Relaxed structures: AuCl

In AuCl, a fraction x of the Cl atoms was replaced by Br. Every composition used one cell of 8 atoms with 4 of these sites, and the atoms and the lattice relaxed.

AuCl (I41/amd), relaxed in PBE+D3(BJ) (VASP):
{"group": "I4_1/amd", "origin": 2, "cell": {"a": 6.816, "c": 8.512}, "sites": [["Au", "8d", 0, 0, 0.5], ["Cl", "8e", 0, 0.25, 0.0661]]}

AuCl (I41/amd), relaxed in LDA (GPAW):
{"group": "I4_1/amd", "origin": 2, "cell": {"a": 6.611, "c": 8.356}, "sites": [["Au", "8d", 0, 0, 0.5], ["Cl", "8e", 0, 0.25, 0.0591]]}

Au2BrCl (I-4m2), relaxed in LDA (GPAW):
{"group": "I-4m2", "cell": {"a": 6.705, "c": 8.641}, "sites": [["Au", "8i", 0, 0.2563, 0.1182], ["Br", "4e", 0, 0, 0.3135], ["Cl", "4f", 0, 0.5, 0.5694]]}

AuBr (I41/amd), relaxed in PBE+D3(BJ) (VASP):
{"group": "I4_1/amd", "origin": 2, "cell": {"a": 7.025, "c": 9.072}, "sites": [["Au", "8d", 0, 0, 0.5], ["Br", "8e", 0, 0.25, 0.0644]]}

AuBr (I41/amd), relaxed in LDA (GPAW):
{"group": "I4_1/amd", "origin": 2, "cell": {"a": 6.824, "c": 8.907}, "sites": [["Au", "8d", 0, 0, 0.5], ["Br", "8e", 0, 0.25, 0.0586]]}
